Relaxed structures: C11H13ClN2O

A uniaxial stress strained C11H13ClN2O along [100]. Positive strain is tensile. The atoms and the rest of the lattice relaxed, so that the only stress is the imposed one.

C11H13ClN2O (P-1), +1.5% uniaxial strain along [100], other dimensions held, relaxed in r2SCAN+D3(BJ):
{"group": "P-1", "cell": {"a": 7.191, "b": 8.564, "c": 9.64, "alpha": 103.89, "beta": 107.54, "gamma": 98.51}, "sites": [["C", "2i", 0.0545, 0.6756, 0.3775], ["C", "2i", 0.0902, 0.1997, 0.8298], ["C", "2i", 0.2092, 0.2607, 0.9852], ["C", "2i", 0.2511, 0.4337, 0.0183], ["C", "2i", 0.2668, 0.1548, 0.0853], ["C", "2i", 0.3728, 0.5668, 0.1576], ["C", "2i", 0.3796, 0.733, 0.1632], ["C", "2i", 0.3884, 0.1758, 0.5774], ["C", "2i", 0.3938, 0.3399, 0.5818], ["C", "2i", 0.4889, 0.5322, 0.287], ["C", "2i", 0.4981, 0.8598, 0.2942], ["Cl", "2i", 0.1721, 0.7663, 0.7668], ["H", "2i", 0.0122, 0.433, 0.5993], ["H", "2i", 0.0487, 0.7867, 0.4573], ["H", "2i", 0.0698, 0.9616, 0.7653], ["H", "2i", 0.1677, 0.5799, 0.8624], ["H", "2i", 0.1903, 0.0257, 0.0229], ["H", "2i", 0.2098, 0.6765, 0.3879], ["H", "2i", 0.2237, 0.1896, 0.1857], ["H", "2i", 0.2944, 0.7647, 0.0646], ["H", "2i", 0.2948, 0.0768, 0.4755], ["H", "2i", 0.3035, 0.3688, 0.4832], ["H", "2i", 0.4279, 0.162, 0.1229], ["H", "2i", 0.4916, 0.406, 0.285], ["H", "2i", 0.4956, 0.0127, 0.7045], ["N", "2i", 0.0625, 0.3278, 0.7748], ["N", "2i", 0.1554, 0.4697, 0.89], ["O", "2i", 0.0016, 0.0496, 0.7364]]}

C11H13ClN2O (P-1), +1.5% uniaxial strain along [100], other dimensions held, relaxed in r2SCAN+D4:
{"group": "P-1", "cell": {"a": 7.207, "b": 8.591, "c": 9.709, "alpha": 103.63, "beta": 108.14, "gamma": 98.6}, "sites": [["C", "2i", 0.0556, 0.6759, 0.3773], ["C", "2i", 0.0906, 0.2, 0.8299], ["C", "2i", 0.2098, 0.2608, 0.9849], ["C", "2i", 0.2513, 0.4332, 0.0176], ["C", "2i", 0.2678, 0.1553, 0.085], ["C", "2i", 0.3726, 0.5659, 0.1566], ["C", "2i", 0.378, 0.7314, 0.1622], ["C", "2i", 0.3891, 0.1772, 0.5788], ["C", "2i", 0.3929, 0.3406, 0.5831], ["C", "2i", 0.49, 0.5317, 0.2859], ["C", "2i", 0.4963, 0.858, 0.2929], ["Cl", "2i", 0.1673, 0.7661, 0.7675], ["H", "2i", 0.0107, 0.4327, 0.5997], ["H", "2i", 0.0503, 0.7863, 0.4565], ["H", "2i", 0.0691, 0.9625, 0.7663], ["H", "2i", 0.1664, 0.579, 0.862], ["H", "2i", 0.1896, 0.0268, 0.0234], ["H", "2i", 0.2111, 0.6771, 0.3881], ["H", "2i", 0.2267, 0.191, 0.1851], ["H", "2i", 0.2917, 0.7628, 0.0637], ["H", "2i", 0.2956, 0.0784, 0.477], ["H", "2i", 0.3017, 0.369, 0.4844], ["H", "2i", 0.429, 0.1618, 0.1222], ["H", "2i", 0.4939, 0.4062, 0.284], ["H", "2i", 0.4987, 0.0151, 0.7058], ["N", "2i", 0.0625, 0.3276, 0.7747], ["N", "2i", 0.1554, 0.4689, 0.8893], ["O", "2i", 0.0015, 0.0504, 0.7369]]}
